Relaxed structures: VSe5

Sheets with different numbers of (010) layers were taken from layered VSe5, stacked as in the bulk. Each sheet stands free in vacuum, and its atoms and in-plane lattice relaxed.

VSe5 (Cmcm), spin-polarized, relaxed in r2SCAN+D3(BJ):
{"group": "Cmcm", "cell": {"a": 3.57, "b": 13.366, "c": 11.924}, "sites": [["Se", "4c", 0, 0.1775, 0.25], ["Se", "8f", 0, 0.2838, 0.5663], ["Se", "8f", 0, 0.4302, 0.1542], ["V", "4c", 0, 0.1829, 0.75]]}

VSe5 (Cmcm), spin-polarized, relaxed in rVV10:
{"group": "Cmcm", "cell": {"a": 3.64, "b": 13.386, "c": 12.164}, "sites": [["Se", "4c", 0, 0.1751, 0.25], ["Se", "8f", 0, 0.2854, 0.5667], ["Se", "8f", 0, 0.4305, 0.1539], ["V", "4c", 0, 0.1834, 0.75]]}

A sheet of VSe5 (Cmcm), 1 layer, spin-polarized, relaxed in r2SCAN+D3(BJ):
12
Lattice="11.979 0 0 0 3.5682 0 0 0 17.8315" pbc="T T F"
Se 1.852 1.784 6.511
Se 4.137 1.784 6.511
Se 8.984 0 7.935
V 2.995 0 8.027
Se 6.782 1.784 8.462
Se 11.187 1.784 8.462
Se 0.792 0 9.37
Se 5.197 0 9.37
V 8.984 1.784 9.804
Se 2.995 1.784 9.897
Se 7.842 0 11.321
Se 10.127 0 11.321

A sheet of VSe5 (Cmcm), 1 layer, spin-polarized, relaxed in rVV10:
12
Lattice="12.2173 0 0 0 3.6269 0 0 0 17.8315" pbc="T T F"
Se 1.888 1.813 6.512
Se 4.221 1.813 6.512
Se 9.163 0 7.891
V 3.054 0 8.039
Se 6.922 1.813 8.438
Se 11.404 1.813 8.438
Se 0.813 0 9.393
Se 5.296 0 9.393
V 9.163 1.813 9.793
Se 3.054 1.813 9.941
Se 7.997 0 11.319
Se 10.329 0 11.319

A sheet of VSe5 (Cmcm), 2 layers, spin-polarized, relaxed in r2SCAN+D3(BJ):
24
Lattice="11.9493 0 0 0 3.5693 0 0 0 24.5239" pbc="T T F"
Se 1.845 1.785 6.505
Se 4.13 1.785 6.505
Se 8.962 0 7.937
V 2.987 0 8.021
Se 6.766 1.785 8.463
Se 11.158 1.785 8.463
Se 0.79 0 9.369
Se 5.185 0 9.369
V 8.962 1.785 9.808
Se 2.987 1.785 9.886
Se 7.819 0 11.321
Se 10.105 0 11.321
Se 1.844 0 13.203
Se 4.13 0 13.203
Se 8.962 1.785 14.638
V 2.987 1.785 14.716
Se 6.765 0 15.155
Se 11.159 0 15.155
Se 0.792 1.785 16.061
Se 5.183 1.785 16.061
V 8.962 0 16.503
Se 2.987 0 16.587
Se 7.819 1.785 18.019
Se 10.105 1.785 18.019

A sheet of VSe5 (Cmcm), 2 layers, spin-polarized, relaxed in rVV10:
24
Lattice="12.1917 0 0 0 3.6337 0 0 0 24.5239" pbc="T T F"
Se 1.881 1.817 6.501
Se 4.214 1.817 6.501
Se 9.144 0 7.894
V 3.048 0 8.028
Se 6.909 1.817 8.438
Se 11.379 1.817 8.438
Se 0.81 0 9.39
Se 5.286 0 9.39
V 9.144 1.817 9.796
Se 3.048 1.817 9.922
Se 7.976 0 11.321
Se 10.312 0 11.321
Se 1.88 0 13.203
Se 4.216 0 13.203
Se 9.144 1.817 14.602
V 3.048 1.817 14.728
Se 6.906 0 15.134
Se 11.382 0 15.134
Se 0.813 1.817 16.086
Se 5.283 1.817 16.086
V 9.144 0 16.496
Se 3.048 0 16.63
Se 7.977 1.817 18.023
Se 10.31 1.817 18.023
